Relaxed structures: Cu2ZnSnS4

In Cu2ZnSnS4, every Cu atom was replaced by Li, Ag or Au. Each began in the structure of Cu2ZnSnS4, and the atoms and the lattice relaxed within its symmetry.

Cu2ZnSnS4 (P-42c), relaxed in r2SCAN (VASP):
{"group": "P-42c", "cell": {"a": 5.413, "c": 10.821}, "sites": [["Cu", "2b", 0, 0.5, 0.75], ["Cu", "2e", 0, 0, 0], ["S", "8n", 0.2352, 0.257, 0.6209], ["Sn", "2d", 0, 0.5, 0.25], ["Zn", "2f", 0.5, 0.5, 0]]}

Cu2ZnSnS4 (P-42c), relaxed in PBEsol (VASP):
{"group": "P-42c", "cell": {"a": 5.377, "c": 10.759}, "sites": [["Cu", "2b", 0, 0.5, 0.75], ["Cu", "2e", 0, 0, 0], ["S", "8n", 0.2315, 0.2586, 0.6202], ["Sn", "2d", 0, 0.5, 0.25], ["Zn", "2f", 0.5, 0.5, 0]]}

Li2ZnSnS4 (P-42c), relaxed in PBEsol (VASP):
{"group": "P-42c", "cell": {"a": 5.589, "c": 10.684}, "sites": [["Li", "2b", 0, 0.5, 0.75], ["Li", "2e", 0, 0, 0], ["S", "8n", 0.2521, 0.2542, 0.12], ["Sn", "2d", 0, 0.5, 0.25], ["Zn", "2f", 0.5, 0.5, 0]]}

Ag2ZnSnS4 (P-42c), relaxed in PBEsol (VASP):
{"group": "P-42c", "cell": {"a": 5.712, "c": 10.926}, "sites": [["Ag", "2b", 0, 0.5, 0.75], ["Ag", "2e", 0, 0, 0], ["S", "8n", 0.2542, 0.266, 0.1204], ["Sn", "2d", 0, 0.5, 0.25], ["Zn", "2f", 0.5, 0.5, 0]]}

Au2ZnSnS4 (P-42c), unstable to distortion according to a learned potential, relaxed in PBEsol (VASP):
{"group": "P-42c", "cell": {"a": 5.654, "c": 11.055}, "sites": [["Au", "2b", 0, 0.5, 0.75], ["Au", "2e", 0, 0, 0], ["S", "8n", 0.2568, 0.2594, 0.1203], ["Sn", "2d", 0, 0.5, 0.25], ["Zn", "2f", 0.5, 0.5, 0]]}
